Mn3Al4Si2 (C2)

The starting structure is Materials Project mp-1221843.

VASP relaxed the atoms and the lattice in PBE, with PBE PAW potentials (Al, Si, Mn_pv), a 520 eV cutoff, Gaussian smearing of 0.1 eV and 7×7×2 k-points along the computed cell's own vectors. The spins are collinear and spin–orbit coupling is left out, so no moment has an orbital part. An atom's moment is the part within a sphere round it, so the atoms' moments needn't add up to the cell's. In a test, such moments on V to Ni lay typically 0.2 to 0.4 μB from measured ordered moments.

Computing times, on virtual CPUs of a shared Intel Xeon server
Method | k-points | Work | Runs | Total CPU time
PBE (VASP) | 7×7×2 | 1 cell of 18 atoms, relaxed | 6 | 4.4 h
A total includes any relaxation, mostly from another method's geometry, and further runs for band edges, spin states, other properties or references, whose cells and meshes can differ.

The PBE formation energy is against the pure elements, each relaxed by the same method, and has no fitted corrections. In a test on known compounds, such values lay typically 0.05 eV per atom from measured enthalpies, and over 0.18 in one case of ten. It doesn't show whether the crystal is stable against other compounds.

The crystal is monoclinic (C2). Its 18-atom cell in JSON:
{"lattice_angstrom": [[2.2789, -3.9137, 0.0002], [2.2789, 3.9137, 0.0002], [-2.2152, 0.0, 12.7334]], "species": ["Al", "Al", "Al", "Al", "Al", "Al", "Al", "Al", "Si", "Si", "Si", "Si", "Mn", "Mn", "Mn", "Mn", "Mn", "Mn"], "fractional": [[0.8711, 0.4604, 0.8309], [0.5396, 0.1289, 0.1691], [0.1204, 0.2087, 0.3323], [0.7913, 0.8796, 0.6677], [0.454, 0.546, 0.0], [0.462, 0.8685, 0.3363], [0.1315, 0.538, 0.6637], [0.7928, 0.2072, 0.0], [0.5442, 0.4558, 0.5], [0.2174, 0.121, 0.8327], [0.879, 0.7826, 0.1673], [0.201, 0.799, 0.5], [0.8752, 0.1248, 0.5], [0.5413, 0.791, 0.8331], [0.209, 0.4587, 0.1669], [0.7976, 0.5487, 0.3388], [0.4513, 0.2024, 0.6612], [0.1214, 0.8786, 0.0]]}

Spin moments in μB, in the same order of atoms:
PBE: −0.02 −0.02 −0.01 −0.01 −0.02 −0.01 −0.01 −0.02 −0.01 −0.02 −0.02 −0.01 0.21 0.40 0.40 0.26 0.26 0.88

Property | Method and value
Net spin moment of the 18-atom cell | PBE gives 2.00 μB
Formation energy | PBE gives −0.297 eV/atom
Volume | PBE gives 12.62 Å³ per atom

In PBE the state given has parallel spins, and no gap or one of under 0.1 eV. Its spins started with sizes of 4 μB on Mn. The crystal was first relaxed from a start with parallel spins, and two other patterns of signs were then tried at that geometry. Both ended with much the same moments as the first. An order that wasn't tried may lie lower. The relaxation kept the symmetry of the atoms and their starting spins. Any distortions of under 0.02 Å were then averaged out.